Relaxed structures: Mo2RuSe4

In Mo2RuSe4, one Mo atom in 8 (site 1 of 2) was replaced by Nb, W or Re. All runs used one cell of 28 atoms, in which the atoms and the lattice relaxed.

Mo2RuSe4 (P-1), relaxed in r2SCAN:
{"group": "P-1", "cell": {"a": 6.706, "b": 6.711, "c": 6.815, "alpha": 92.13, "beta": 94.37, "gamma": 94.01}, "sites": [["Mo", "2i", 0.0846, 0.7624, 0.4479], ["Mo", "2i", 0.2632, 0.4588, 0.5907], ["Ru", "2i", 0.0505, 0.4107, 0.2381], ["Se", "2i", 0.1219, 0.2852, 0.8825], ["Se", "2i", 0.2304, 0.131, 0.3811], ["Se", "2i", 0.2768, 0.7872, 0.7833], ["Se", "2i", 0.3706, 0.6265, 0.2717]]}

Mo2RuSe4 (P-1), relaxed in r2SCAN+D3(BJ)-ATM:
{"group": "P-1", "cell": {"a": 6.658, "b": 6.662, "c": 6.761, "alpha": 92.08, "beta": 94.58, "gamma": 94.09}, "sites": [["Mo", "2i", 0.0845, 0.7644, 0.4483], ["Mo", "2i", 0.2654, 0.4591, 0.591], ["Ru", "2i", 0.0493, 0.411, 0.236], ["Se", "2i", 0.1252, 0.2813, 0.8832], ["Se", "2i", 0.2328, 0.1313, 0.3788], ["Se", "2i", 0.2803, 0.7894, 0.7861], ["Se", "2i", 0.3701, 0.6291, 0.2689]]}

Mo2RuSe4 (P-1), relaxed in r2SCANh+SOC:
{"group": "P-1", "cell": {"a": 6.691, "b": 6.695, "c": 6.806, "alpha": 92.2, "beta": 94.35, "gamma": 94.02}, "sites": [["Mo", "2i", 0.0843, 0.7613, 0.4481], ["Mo", "2i", 0.262, 0.4591, 0.5905], ["Ru", "2i", 0.051, 0.4103, 0.2384], ["Se", "2i", 0.1209, 0.2868, 0.8824], ["Se", "2i", 0.2301, 0.1312, 0.3816], ["Se", "2i", 0.2759, 0.7871, 0.7828], ["Se", "2i", 0.3704, 0.6258, 0.2723]]}

Nb substituting for Mo (site 1 of 2) in Mo2RuSe4 (P-1), 1 in 8, relaxed in r2SCAN:
28
Lattice="-6.2383 -6.7168 -0.0299 6.2036 -0.2796 6.8054 -0.9785 6.4708 6.7903" pbc="T T T"
Se -4.154 -2.604 1.815
Se 1.277 0.774 2.608
Mo -1.761 -3.197 2.759
Mo 0.451 -1.715 3.034
Mo -0.971 1.457 3.754
Mo -4.966 -3.816 3.997
Se -1.804 -1.054 4.181
Se -2.558 -4.422 4.929
Ru -0.543 -2.975 5.151
Ru -0.996 3.751 5.152
Se -5.086 -1.672 5.314
Se 1.546 -1.649 5.32
Se 0.699 -5.043 5.979
Se 0.223 1.672 5.992
Se -1.246 -2.225 7.556
Se -1.712 4.533 7.581
Se -2.561 1.127 8.248
Se 4.104 1.108 8.292
Ru -0.021 -4.298 8.417
Ru -0.475 2.465 8.399
Se 1.546 3.901 8.63
Se 0.805 0.573 9.374
Mo 3.942 3.251 9.578
Nb -0.029 -1.923 9.819
Mo -1.465 1.194 10.525
Mo 0.743 2.683 10.798
Se -2.336 -1.308 10.97
Se 3.161 2.054 11.751

Nb substituting for Mo (site 1 of 2) in Mo2RuSe4 (P-1), 1 in 8, relaxed in PBEsol:
28
Lattice="-6.151 -6.6278 -0.0733 6.1002 -0.2159 6.6724 -0.947 6.4127 6.7019" pbc="T T T"
Se -4.108 -2.524 1.706
Se 1.301 0.799 2.524
Mo -1.784 -3.13 2.686
Mo 0.429 -1.625 2.958
Mo -0.94 1.418 3.694
Mo -4.85 -3.744 3.891
Se -1.82 -1.024 4.118
Se -2.514 -4.369 4.854
Se -2.972 2.284 4.92
Ru -0.531 -2.916 5.063
Ru -0.963 3.705 5.121
Se -4.985 -1.626 5.23
Se 1.544 -1.583 5.227
Se 0.726 -4.992 5.842
Se 0.272 1.619 5.899
Se -1.287 -2.08 7.384
Se -1.721 4.576 7.454
Se -2.543 1.154 8.079
Se 4.015 1.157 8.114
Ru -0.04 -4.156 8.181
Ru -0.47 2.501 8.223
Se 1.517 3.944 8.439
Se 0.84 0.637 9.174
Mo 3.842 3.282 9.419
Nb -0.048 -1.798 9.611
Mo -1.423 1.199 10.336
Mo 0.785 2.71 10.606
Se -2.341 -1.235 10.79

Nb substituting for Mo (site 1 of 2) in Mo2RuSe4 (P-1), 1 in 8, relaxed in r2SCAN+D3(BJ)-ATM:
28
Lattice="-6.1946 -6.6641 -0.0218 6.1434 -0.2698 6.7293 -0.9918 6.4307 6.7429" pbc="T T T"
Se -4.137 -2.562 1.786
Se 1.279 0.775 2.568
Mo -1.771 -3.169 2.73
Mo 0.439 -1.684 3.006
Mo -0.972 1.438 3.722
Mo -4.928 -3.777 3.975
Se -1.818 -1.041 4.159
Se -2.546 -4.399 4.906
Ru -0.543 -2.95 5.119
Ru -0.996 3.724 5.135
Se -5.047 -1.641 5.303
Se 1.545 -1.621 5.288
Se 0.705 -5.03 5.927
Se 0.23 1.635 5.95
Se -1.286 -2.167 7.483
Se -1.747 4.541 7.518
Se -2.59 1.12 8.166
Se 4.033 1.101 8.188
Ru -0.052 -4.248 8.318
Ru -0.504 2.462 8.316
Se 1.505 3.9 8.539
Se 0.791 0.582 9.281
Mo 3.875 3.238 9.484
Nb -0.06 -1.885 9.733
Mo -1.48 1.185 10.438
Mo 0.724 2.677 10.711
Se -2.365 -1.285 10.895
Se 3.114 2.034 11.663

Nb substituting for Mo (site 1 of 2) in Mo2RuSe4 (P-1), 1 in 8, relaxed in HSE06:
28
Lattice="-6.2104 -6.6914 -0.0463 6.1911 -0.2761 6.8061 -0.9497 6.4403 6.7687" pbc="T T T"
Se -4.127 -2.601 1.8
Se 1.278 0.774 2.606
Mo -1.737 -3.189 2.755
Mo 0.452 -1.716 3.026
Mo -0.952 1.457 3.741
Mo -4.941 -3.804 3.967
Se -1.785 -1.058 4.163
Se -2.532 -4.401 4.909
Ru -0.539 -2.959 5.14
Ru -0.984 3.735 5.136
Se -5.057 -1.674 5.274
Se 1.534 -1.645 5.296
Se 0.696 -5.003 5.961
Se 0.226 1.676 5.972
Se -1.201 -2.232 7.539
Se -1.664 4.492 7.561
Se -2.506 1.123 8.234
Se 4.121 1.109 8.297
Ru 0.01 -4.283 8.395
Ru -0.434 2.448 8.371
Se 1.566 3.879 8.611
Se 0.831 0.575 9.353
Mo 3.961 3.235 9.572
Nb -0.005 -1.924 9.796
Mo -1.42 1.194 10.494
Mo 0.763 2.673 10.764
Se -2.295 -1.311 10.936
Se 3.178 2.05 11.728

W substituting for Mo (site 1 of 2) in Mo2RuSe4 (P-1), 1 in 8, relaxed in r2SCAN:
28
Lattice="-6.2431 -6.6797 0.0057 6.1817 -0.2897 6.7956 -0.9893 6.4091 6.782" pbc="T T T"
Se -4.193 -2.559 1.842
Se 1.284 0.77 2.584
Mo -1.767 -3.18 2.786
Mo 0.444 -1.716 3.044
Mo -0.967 1.433 3.746
Mo -4.998 -3.781 4.016
Se -1.806 -1.047 4.206
Se -2.575 -4.39 4.956
Ru -0.543 -2.961 5.179
Ru -1.014 3.728 5.172
Se -5.163 -1.624 5.317
Se 1.55 -1.647 5.321
Se 0.687 -5.032 6
Se 0.221 1.659 5.992
Se -1.273 -2.208 7.594
Se -1.736 4.469 7.584
Se -2.602 1.086 8.263
Se 4.114 1.073 8.261
Ru -0.038 -4.29 8.41
Ru -0.506 2.397 8.405
Se 1.525 3.827 8.631
Se 0.756 0.476 9.376
Mo 3.946 3.216 9.568
W -0.086 -1.997 9.839
Mo -1.495 1.155 10.539
Mo 0.718 2.618 10.799
Se -2.337 -1.326 10.997
Se 3.142 2.005 11.737

W substituting for Mo (site 1 of 2) in Mo2RuSe4 (P-1), 1 in 8, relaxed in PBEsol:
28
Lattice="-6.1569 -6.5935 -0.0259 6.0949 -0.2526 6.6865 -0.9511 6.3354 6.683" pbc="T T T"
Se -4.134 -2.492 1.745
Se 1.311 0.778 2.512
Mo -1.781 -3.128 2.729
Mo 0.428 -1.642 2.984
Mo -0.933 1.385 3.687
Mo -4.879 -3.723 3.92
Se -1.816 -1.031 4.158
Se -2.527 -4.352 4.898
Ru -0.529 -2.915 5.107
Ru -0.977 3.675 5.122
Se -5.055 -1.583 5.231
Se 1.547 -1.589 5.244
Se 0.719 -4.989 5.884
Se 0.274 1.605 5.896
Se -1.29 -2.105 7.447
Se -1.732 4.476 7.46
Se -2.562 1.079 8.1
Se 4.045 1.08 8.112
Ru -0.036 -4.189 8.221
Ru -0.483 2.402 8.236
Se 1.515 3.839 8.45
Se 0.805 0.515 9.184
Mo 3.866 3.208 9.425
W -0.082 -1.898 9.658
Mo -1.441 1.131 10.36
Mo 0.768 2.616 10.616
Se -2.33 -1.285 10.832
Se 3.122 1.985 11.593

W substituting for Mo (site 1 of 2) in Mo2RuSe4 (P-1), 1 in 8, relaxed in r2SCAN+D3(BJ)-ATM:
28
Lattice="-6.1918 -6.6258 0.0141 6.1283 -0.2936 6.7371 -0.9948 6.3616 6.7308" pbc="T T T"
Se -4.163 -2.522 1.814
Se 1.289 0.763 2.547
Mo -1.77 -3.158 2.767
Mo 0.437 -1.691 3.024
Mo -0.964 1.41 3.716
Mo -4.948 -3.748 3.993
Se -1.816 -1.04 4.192
Se -2.558 -4.373 4.941
Ru -1.009 3.699 5.147
Ru -0.539 -2.94 5.154
Se -5.109 -1.594 5.3
Se 1.552 -1.62 5.296
Se 0.232 1.622 5.949
Se 0.699 -5.019 5.958
Se -1.291 -2.17 7.535
Se -1.756 4.46 7.525
Se 4.054 1.044 8.178
Se -2.612 1.062 8.186
Ru -0.049 -4.26 8.334
Ru -0.519 2.38 8.328
Se 1.5 3.814 8.545
Se 0.758 0.474 9.289
Mo 3.89 3.184 9.49
W -0.096 -1.972 9.767
Mo -1.496 1.133 10.459
Mo 0.712 2.6 10.718
Se -2.349 -1.318 10.932
Se 3.104 1.97 11.664

W substituting for Mo (site 1 of 2) in Mo2RuSe4 (P-1), 1 in 8, relaxed in r2SCANh+SOC:
28
Lattice="-6.2287 -6.6634 0.0075 6.168 -0.2915 6.7819 -0.9907 6.395 6.7694" pbc="T T T"
Se -4.186 -2.556 1.844
Se 1.277 0.769 2.583
Mo -1.756 -3.174 2.783
Mo 0.442 -1.721 3.04
Mo -0.966 1.439 3.738
Mo -4.996 -3.771 4.009
Se -1.798 -1.047 4.195
Se -2.567 -4.376 4.944
Ru -0.545 -2.953 5.169
Ru -1.016 3.722 5.162
Se -5.157 -1.622 5.307
Se 1.543 -1.647 5.308
Se 0.679 -5.013 5.99
Se 0.212 1.664 5.981
Se -1.264 -2.212 7.58
Se -1.729 4.45 7.571
Se 4.108 1.071 8.248
Se -2.596 1.087 8.251
Ru -0.035 -4.284 8.395
Ru -0.506 2.389 8.39
Se 1.517 3.814 8.619
Se 0.749 0.477 9.363
Mo 3.943 3.205 9.551
W -0.088 -2.001 9.822
Mo -1.494 1.16 10.519
Mo 0.705 2.612 10.778
Se -2.331 -1.325 10.973
Se 3.134 2.003 11.711

W substituting for Mo (site 1 of 2) in Mo2RuSe4 (P-1), 1 in 8, relaxed in HSE06:
28
Lattice="-6.2208 -6.6571 -0.0056 6.171 -0.2879 6.7988 -0.9607 6.3754 6.761" pbc="T T T"
Se -4.169 -2.564 1.832
Se 1.287 0.767 2.585
Mo -1.745 -3.172 2.786
Mo 0.444 -1.72 3.041
Mo -0.947 1.433 3.735
Mo -4.977 -3.772 3.991
Se -1.789 -1.05 4.191
Se -2.553 -4.371 4.939
Ru -0.543 -2.946 5.171
Ru -1.004 3.714 5.158
Se -5.143 -1.63 5.283
Se 1.537 -1.644 5.301
Se 0.68 -4.993 5.987
Se 0.222 1.67 5.973
Se -1.235 -2.229 7.582
Se -1.689 4.421 7.569
Se -2.549 1.074 8.253
Se 4.137 1.067 8.27
Ru -0.007 -4.286 8.395
Ru -0.467 2.374 8.383
Se 1.543 3.799 8.619
Se 0.781 0.474 9.362
Mo 3.965 3.195 9.564
W -0.065 -2.004 9.82
Mo -1.455 1.15 10.513
Mo 0.736 2.602 10.771
Se -2.302 -1.333 10.967
Se 3.16 1.999 11.718

Re substituting for Mo (site 1 of 2) in Mo2RuSe4 (P-1), 1 in 8, relaxed in r2SCAN:
28
Lattice="-6.224 -6.6709 0.0139 6.1483 -0.2841 6.7597 -1.0068 6.4114 6.7722" pbc="T T T"
Se -4.207 -2.522 1.843
Se 1.267 0.77 2.569
Mo -1.772 -3.16 2.787
Mo 0.443 -1.717 3.04
Mo -0.974 1.43 3.727
Mo -4.996 -3.777 4.006
Se -1.801 -1.038 4.208
Se -2.579 -4.377 4.955
Ru -0.54 -2.957 5.184
Ru -1.011 3.716 5.168
Se -5.157 -1.618 5.307
Se 1.563 -1.649 5.306
Se 0.686 -5.048 5.98
Se 0.228 1.622 5.967
Se -1.306 -2.135 7.596
Se -1.768 4.493 7.571
Se -2.647 1.108 8.237
Se 4.063 1.092 8.214
Ru -0.073 -4.246 8.377
Ru -0.541 2.403 8.37
Se 1.496 3.824 8.593
Se 0.718 0.464 9.34
Mo 3.911 3.228 9.539
Re -0.115 -1.997 9.823
Mo -1.526 1.174 10.509
Mo 0.692 2.61 10.77
Se -2.316 -1.306 10.956
Se 3.106 2.003 11.7

Re substituting for Mo (site 1 of 2) in Mo2RuSe4 (P-1), 1 in 8, relaxed in PBEsol:
28
Lattice="-6.1382 -6.5808 -0.011 6.0597 -0.2515 6.6444 -0.9698 6.3284 6.6636" pbc="T T T"
Se 1.296 0.774 2.495
Mo -1.788 -3.112 2.731
Mo 0.424 -1.642 2.98
Mo -0.941 1.378 3.663
Mo -4.88 -3.717 3.913
Se -1.815 -1.026 4.159
Se -2.53 -4.343 4.898
Se -2.977 2.221 4.901
Ru -0.526 -2.912 5.114
Ru -0.977 3.658 5.113
Se -5.054 -1.575 5.226
Se 1.558 -1.59 5.23
Se 0.718 -5.006 5.863
Se 0.279 1.559 5.867
Se -1.324 -2.034 7.442
Se -1.767 4.491 7.44
Se -2.608 1.089 8.065
Se 3.995 1.088 8.051
Ru -0.071 -4.151 8.182
Ru -0.521 2.4 8.192
Se 1.915 -2.706 8.392
Se 1.482 3.829 8.402
Se 0.767 0.498 9.138
Mo 3.831 3.211 9.382
Re -0.111 -1.903 9.638
Mo -1.474 1.137 10.32
Mo 0.741 2.6 10.576
Se -2.319 -1.272 10.787

Re substituting for Mo (site 1 of 2) in Mo2RuSe4 (P-1), 1 in 8, relaxed in r2SCAN+D3(BJ)-ATM:
28
Lattice="-6.1745 -6.6183 0.0236 6.094 -0.2868 6.6942 -1.0146 6.3657 6.7172" pbc="T T T"
Se -4.178 -2.484 1.816
Se 1.272 0.764 2.532
Mo -1.776 -3.14 2.765
Mo 0.434 -1.69 3.017
Mo -0.972 1.407 3.695
Mo -4.95 -3.744 3.983
Se -1.813 -1.032 4.191
Se -2.562 -4.363 4.938
Ru -1.009 3.688 5.14
Ru -0.536 -2.937 5.157
Se -5.109 -1.588 5.291
Se 1.563 -1.623 5.279
Se 0.697 -5.038 5.934
Se 0.238 1.584 5.922
Se -1.328 -2.094 7.529
Se -1.793 4.487 7.506
Se 4.003 1.066 8.12
Se -2.66 1.087 8.153
Ru -0.087 -4.215 8.293
Ru -0.558 2.389 8.287
Se 1.467 3.814 8.499
Se 0.717 0.464 9.246
Mo 3.853 3.199 9.45
Re -0.128 -1.969 9.744
Mo -1.531 1.152 10.421
Mo 0.683 2.594 10.68
Se -2.335 -1.298 10.883
Se 3.066 1.968 11.617

Re substituting for Mo (site 1 of 2) in Mo2RuSe4 (P-1), 1 in 8, relaxed in HSE06:
28
Lattice="-6.2015 -6.6468 -0.0058 6.1309 -0.2676 6.7493 -0.9835 6.39 6.7579" pbc="T T T"
Se -4.191 -2.514 1.826
Se 1.264 0.779 2.561
Mo -1.752 -3.145 2.778
Mo 0.44 -1.713 3.028
Mo -0.958 1.436 3.716
Mo -4.978 -3.762 3.973
Se -1.784 -1.035 4.189
Se -2.559 -4.354 4.927
Ru -0.541 -2.94 5.17
Ru -1.002 3.706 5.161
Se -5.136 -1.623 5.27
Se 1.55 -1.648 5.276
Se 0.68 -5.011 5.948
Se 0.227 1.634 5.944
Se -1.285 -2.124 7.576
Se -1.73 4.469 7.555
Se -2.605 1.121 8.223
Se 4.071 1.118 8.211
Ru -0.054 -4.211 8.34
Ru -0.51 2.403 8.34
Se 1.506 3.819 8.573
Se 0.733 0.482 9.312
Mo 3.919 3.233 9.529
Re -0.103 -1.979 9.79
Mo -1.493 1.187 10.475
Mo 0.702 2.61 10.732
Se -2.286 -1.294 10.921
Se 3.119 2.014 11.675
